Relaxed structures: TiAgAl2

In TiAgAl2, every Ag atom was replaced by Ru or Rh. Each began in the structure of TiAgAl2, and the atoms and the lattice relaxed within its symmetry.

TiAgAl2 (P4/mmm), relaxed in LDA (Quantum ESPRESSO):
{"group": "P4/mmm", "cell": {"a": 2.84, "c": 7.617}, "sites": [["Ag", "1a", 0, 0, 0], ["Al", "2h", 0.5, 0.5, 0.2508], ["Ti", "1b", 0, 0, 0.5]]}

TiAgAl2 (P4/mmm), relaxed in OFR2 (VASP):
{"group": "P4/mmm", "cell": {"a": 2.867, "c": 7.717}, "sites": [["Ag", "1a", 0, 0, 0], ["Al", "2h", 0.5, 0.5, 0.2501], ["Ti", "1b", 0, 0, 0.5]]}

TiRuAl2 (P4/mmm), relaxed in PBEsol (VASP):
{"group": "P4/mmm", "cell": {"a": 2.982, "c": 6.589}, "sites": [["Al", "2h", 0.5, 0.5, 0.2136], ["Ru", "1a", 0, 0, 0], ["Ti", "1b", 0, 0, 0.5]]}

TiRuAl2 (P4/mmm), relaxed in LDA (Quantum ESPRESSO):
{"group": "P4/mmm", "cell": {"a": 2.957, "c": 6.527}, "sites": [["Al", "2h", 0.5, 0.5, 0.2144], ["Ru", "1a", 0, 0, 0], ["Ti", "1b", 0, 0, 0.5]]}

TiRuAl2 (P4/mmm), relaxed in OFR2 (VASP):
{"group": "P4/mmm", "cell": {"a": 2.986, "c": 6.583}, "sites": [["Al", "2h", 0.5, 0.5, 0.2131], ["Ru", "1a", 0, 0, 0], ["Ti", "1b", 0, 0, 0.5]]}

TiRhAl2 (P4/mmm), relaxed in r2SCAN (VASP):
{"group": "P4/mmm", "cell": {"a": 2.926, "c": 6.866}, "sites": [["Al", "2h", 0.5, 0.5, 0.2198], ["Rh", "1a", 0, 0, 0], ["Ti", "1b", 0, 0, 0.5]]}

TiRhAl2 (P4/mmm), relaxed in PBEsol (VASP):
{"group": "P4/mmm", "cell": {"a": 2.915, "c": 6.84}, "sites": [["Al", "2h", 0.5, 0.5, 0.2212], ["Rh", "1a", 0, 0, 0], ["Ti", "1b", 0, 0, 0.5]]}

TiRhAl2 (P4/mmm), relaxed in LDA (Quantum ESPRESSO):
{"group": "P4/mmm", "cell": {"a": 2.891, "c": 6.775}, "sites": [["Al", "2h", 0.5, 0.5, 0.222], ["Rh", "1a", 0, 0, 0], ["Ti", "1b", 0, 0, 0.5]]}

TiRhAl2 (P4/mmm), relaxed in OFR2 (VASP):
{"group": "P4/mmm", "cell": {"a": 2.912, "c": 6.864}, "sites": [["Al", "2h", 0.5, 0.5, 0.2204], ["Rh", "1a", 0, 0, 0], ["Ti", "1b", 0, 0, 0.5]]}

TiRhAl2 (P4/mmm), held on the lattice of TiAgAl2, relaxed in r2SCAN (VASP):
{"group": "P4/mmm", "cell": {"a": 2.884, "c": 7.741}, "sites": [["Al", "2h", 0.5, 0.5, 0.2132], ["Rh", "1a", 0, 0, 0], ["Ti", "1b", 0, 0, 0.5]]}

TiRhAl2 (P4/mmm), held on the lattice of TiAgAl2, relaxed in PBEsol (VASP):
{"group": "P4/mmm", "cell": {"a": 2.869, "c": 7.691}, "sites": [["Al", "2h", 0.5, 0.5, 0.2147], ["Rh", "1a", 0, 0, 0], ["Ti", "1b", 0, 0, 0.5]]}

TiRhAl2 (P4/mmm), held on the lattice of TiAgAl2, relaxed in LDA (Quantum ESPRESSO):
{"group": "P4/mmm", "cell": {"a": 2.841, "c": 7.616}, "sites": [["Al", "2h", 0.5, 0.5, 0.2155], ["Rh", "1a", 0, 0, 0], ["Ti", "1b", 0, 0, 0.5]]}

TiRhAl2 (P4/mmm), held on the lattice of TiAgAl2, relaxed in OFR2 (VASP):
{"group": "P4/mmm", "cell": {"a": 2.867, "c": 7.717}, "sites": [["Al", "2h", 0.5, 0.5, 0.2154], ["Rh", "1a", 0, 0, 0], ["Ti", "1b", 0, 0, 0.5]]}
